Ba3PbMn4O12 (P-3m1)

This crystal was built from SrMnO3 (P63/mmc) by replacing 75% of the Sr by Ba in an ordered pattern, then replacing Sr by Pb.

Structure relaxed by PBE in the program GPAW. Also run on that structure: the hybrid HSE06 (VASP).

Computing times, on virtual CPUs of a shared server
Method | k-points | One run
PBE (GPAW) | 5×5×2 | 6.8 min on 8 CPUs
HSE06 (VASP) | 3×3×1 | not given
One run is the wall time to compute the 20-atom cell from scratch, at fixed geometry with those k-points, plus any analysis of its bands, orbitals and charges, which differs between methods.

A machine-learned potential finds that this structure, once disturbed, distorts and gains at least 7 meV per atom. The HSE06 k-mesh misses a band edge, which was reached by a step of 0.40 eV along the PBE bands. Spin-orbit coupling is left out of the properties listed below, though the crystal holds Pb. The formation energy's elemental references include antiferromagnetic fcc Mn. Bulk Ba3PbMn4O12 was computed with parallel spins. At its relaxed geometry under PBE, one antiparallel start ends about 130 meV per magnetic atom lower, so the moment, gap and stability given are not the ground state's.

The crystal is trigonal (P-3m1). Its primitive cell in fractional coordinates:
a, b, c = 5.673, 5.673, 9.35 Å; α, β, γ = 90°, 90°, 120°
O 0.5 0 0.5
O 0 0.5 0.5
O 0.5 0.5 0.5
O 0.5 0 0
O 0 0.5 0
O 0.5 0.5 0
O 0.3733 0.1867 0.7492
O 0.8133 0.1867 0.7492
O 0.8133 0.6267 0.7492
O 0.6267 0.8133 0.2508
O 0.1867 0.8133 0.2508
O 0.1867 0.3733 0.2508
Mn 0.6667 0.3333 0.8872
Mn 0.3333 0.6667 0.1128
Mn 0.3333 0.6667 0.3865
Mn 0.6667 0.3333 0.6135
Ba 0.6667 0.3333 0.252
Ba 0.3333 0.6667 0.748
Ba 0 0 0
Pb 0 0 0.5

Property | PBE | HSE06
Band gap (eV) | 0.65 | 1.95
Formation energy (eV/atom) | −1.996 | n/a
Spin moment per atom (μB) | 0.60 | 0.60
Volume per atom (Å³) | 13.03 | n/a

In PBE the valence edge is mainly Mn d and O p; the conduction edge is mainly Mn d.

At 0 K, the machine-learned potential PET-OMat-S finds it unstable, with imaginary vibration at the zone centre (down to 147i cm⁻¹).